YScNb2O8 (P2)

This crystal was derived from YScTa2O8 (P2; itself made from ScTaO4 by substitution) by replacing Ta by Nb.

How was it computed?
PBEsol: plane-wave DFT (VASP), gave the structure
B3LYP: hybrid DFT (VASP), at the PBEsol geometry
MACE-MPA-0+D3(BJ): machine-learned potential, relaxed for itself

Computing times, on virtual CPUs of a shared server
Method | k-points | One run
PBEsol (VASP) | 6×5×5 | 5.2 min on 1 CPU
B3LYP (VASP) | 3×3×3 | 8.6 min on 6 CPUs
MACE-MPA-0+D3(BJ) | n/a | under 1 s on 1 CPU
One run is the wall time to compute the 12-atom cell from scratch, at fixed geometry with those k-points, plus any analysis of its bands, orbitals and charges, which differs between methods.

In PBEsol, the conduction edge lies off the points of symmetry and was only roughly located, which at times puts the electron mass 10% or more off.

Where are the atoms?
data_YScNb2O8
_symmetry_space_group_name_H-M 'P2'
_symmetry_Int_Tables_number 3
_cell_length_a 5.006
_cell_length_b 5.407
_cell_length_c 5.152
_cell_angle_alpha 90
_cell_angle_beta 95.17
_cell_angle_gamma 90
loop_
_atom_site_label
_atom_site_fract_x
_atom_site_fract_y
_atom_site_fract_z
O1 0.2221 0.9313 0.2447
O2 0.2563 0.4099 0.1687
O3 0.2545 0.5777 0.6517
O4 0.245 0.0745 0.7454
Sc1 0.5 0.2765 0.5
Y1 0.5 0.7367 0
Nb1 0 0.2015 0
Nb2 0 0.7984 0.5

Y has 8 O at 2.22 to 2.53 Å; Sc has 8 O at 2.13 to 2.61 Å; Nb has 6 O at 1.86 to 2.25 Å.

What does the calculation predict?
Property | Method and value
Band gap (eV) | PBEsol gives 3.36, B3LYP gives 5.19
Formation energy (eV/atom) | PBEsol gives −3.225, MACE-MPA-0+D3(BJ) gives −3.245
Volume per atom (Å³) | PBEsol gives 11.57, MACE-MPA-0+D3(BJ) gives 12.21
Harmonic-mean electron mass (m_e) | PBEsol gives 2.132
Harmonic-mean hole mass (m_e) | PBEsol gives 2.40

In PBEsol the gap is indirect; the valence edge is mainly O p; the conduction edge is mainly Nb d.

What is known of its stability?
At 0 K, MACE-MPA-0+D3(BJ) finds it unstable against strain.